Relaxed structures: SnPO3F

Sheets with different numbers of (010) layers were taken from layered SnPO3F, stacked as in the bulk. Each sheet stands free in vacuum, and its atoms and in-plane lattice relaxed.

SnPO3F (P21/c), relaxed in r2SCAN+rVV10 (our DFT code):
{"group": "P2_1/c", "cell": {"a": 4.623, "b": 12.443, "c": 6.099, "beta": 98.11}, "sites": [["F", "4e", 0.4997, 0.0717, 0.1613], ["O", "4e", 0.2129, 0.2302, 0.2069], ["O", "4e", 0.24, 0.0752, 0.4828], ["O", "4e", 0.3139, 0.6948, 0.0388], ["P", "4e", 0.4027, 0.1483, 0.3418], ["Sn", "4e", 0.029, 0.6249, 0.7656]]}

SnPO3F (P21/c), relaxed in rVV10 (our DFT code):
{"group": "P2_1/c", "cell": {"a": 4.705, "b": 12.564, "c": 6.143, "beta": 98.31}, "sites": [["F", "4e", 0.4938, 0.0682, 0.1536], ["O", "4e", 0.1952, 0.2249, 0.1887], ["O", "4e", 0.2361, 0.0738, 0.4774], ["O", "4e", 0.3298, 0.6981, 0.0517], ["P", "4e", 0.3912, 0.1472, 0.332], ["Sn", "4e", 0.043, 0.6272, 0.7694]]}

SnPO3F (P21/c), relaxed in vdW-DF-cx (SIESTA):
{"group": "P2_1/c", "cell": {"a": 4.639, "b": 12.455, "c": 5.865, "beta": 97.17}, "sites": [["F", "4e", 0.4965, 0.5735, 0.3557], ["O", "4e", 0.1777, 0.2249, 0.1839], ["O", "4e", 0.2406, 0.0711, 0.4892], ["O", "4e", 0.3353, 0.7066, 0.0468], ["P", "4e", 0.3862, 0.1503, 0.3364], ["Sn", "4e", 0.0656, 0.6264, 0.7471]]}

A sheet of SnPO3F (P21/c), 1 layer, relaxed in r2SCAN+rVV10 (our DFT code):
12
Lattice="6.0243 0.0236 0 -0.6471 4.541 0 0 0 17.5661" pbc="T T F"
F 0.636 2.185 6.43
O 2.836 1.143 6.649
Sn 3.764 4.343 7.349
P 1.738 1.785 7.462
O 2.159 3.095 8.128
O 1.001 0.866 8.418
O 4.013 0.878 9.148
O 5.171 3.107 9.438
P 4.75 1.797 10.104
Sn 0.752 4.331 10.217
O 5.848 1.154 10.917
F 3.648 2.197 11.136

A sheet of SnPO3F (P21/c), 1 layer, relaxed in rVV10 (our DFT code):
12
Lattice="5.936 0.0386 0 -0.6266 4.6207 0 0 0 17.5661" pbc="T T F"
F 0.597 2.25 6.347
O 2.862 1.24 6.617
P 1.706 1.826 7.419
Sn 3.813 4.388 7.393
O 2.077 3.137 8.157
O 0.932 0.846 8.322
O 3.9 0.865 9.244
O 5.045 3.157 9.409
P 4.674 1.846 10.147
Sn 0.845 4.369 10.173
O -0.106 1.22 10.949
F 3.565 2.269 11.219

A sheet of SnPO3F (P21/c), 1 layer, relaxed in vdW-DF-cx (SIESTA):
12
Lattice="5.6891 0.042 0 -0.5974 4.5749 0 0 0 17.5661" pbc="T T F"
F 0.478 2.306 6.45
O 2.772 1.294 6.607
Sn 3.765 4.279 7.363
P 1.631 1.812 7.482
O 0.844 0.778 8.337
O 2.008 3.092 8.293
O 3.688 0.799 9.229
O 4.853 3.113 9.273
P 4.476 1.833 10.084
Sn 0.921 4.258 10.203
O -0.073 1.273 10.959
F 3.323 2.327 11.116

A sheet of SnPO3F (P21/c), 2 layers, relaxed in r2SCAN+rVV10 (our DFT code):
24
Lattice="6.0742 0.0181 0 -0.6569 4.554 0 0 0 23.8464" pbc="T T F"
F 0.65 2.242 6.475
O 2.833 1.165 6.642
Sn 3.777 4.414 7.291
P 1.77 1.834 7.486
O 2.232 3.145 8.121
O 1.049 0.937 8.47
O 4.114 0.942 9.083
O 5.326 3.135 9.453
P 4.826 1.838 10.073
Sn 0.779 4.406 10.28
O 5.833 1.127 10.956
F 3.676 2.273 11.04
F 1.742 2.299 12.806
O -0.416 3.445 12.89
Sn 4.638 0.166 13.567
P 0.591 2.734 13.774
O 0.092 1.437 14.393
O 1.303 3.63 14.764
O 4.368 3.635 15.376
O 3.185 1.427 15.726
P 3.647 2.738 16.361
Sn 1.64 0.158 16.555
O 2.585 3.407 17.205
F 4.767 2.33 17.371

A sheet of SnPO3F (P21/c), 2 layers, relaxed in rVV10 (our DFT code):
24
Lattice="6.0255 0.0221 0 -0.6488 4.6312 0 0 0 23.8464" pbc="T T F"
F 0.602 2.196 6.317
O 2.844 1.144 6.544
Sn 3.801 4.357 7.271
P 1.722 1.767 7.375
O 2.137 3.082 8.082
O 0.954 0.816 8.309
O 3.986 0.819 9.111
O 5.191 3.081 9.336
P 4.738 1.784 10.039
Sn 0.798 4.355 10.173
O 5.803 1.134 10.927
F 3.585 2.249 11.043
F 1.792 2.405 12.803
O -0.427 3.52 12.919
Sn 4.579 0.298 13.673
P 0.638 2.869 13.808
O 0.186 1.572 14.51
O 1.39 3.834 14.735
O 4.423 3.837 15.538
O 3.239 1.572 15.765
P 3.654 2.886 16.472
Sn 1.575 0.296 16.575
O 2.533 3.51 17.303
F 4.775 2.457 17.529

A sheet of SnPO3F (P21/c), 2 layers, relaxed in vdW-DF-cx (SIESTA):
24
Lattice="5.7382 0.0412 0 -0.6033 4.5839 0 0 0 23.8464" pbc="T T F"
F 0.523 2.188 6.405
O 2.796 1.142 6.541
Sn 3.806 4.182 7.273
P 1.681 1.695 7.432
O 2.087 2.98 8.217
O 0.891 0.685 8.31
O 3.781 0.689 9.125
O 4.979 2.994 9.206
P 4.547 1.72 9.989
Sn 0.925 4.167 10.181
O -0.12 1.124 10.936
F 3.359 2.241 10.961
F 1.776 2.384 12.886
O 5.255 3.501 12.91
Sn 4.21 0.458 13.666
P 0.588 2.905 13.858
O 0.156 1.631 14.64
O 1.354 3.936 14.721
O 4.244 3.94 15.536
O 3.048 1.645 15.629
P 3.454 2.931 16.414
Sn 1.329 0.443 16.574
O 2.339 3.483 17.306
F 4.612 2.437 17.441
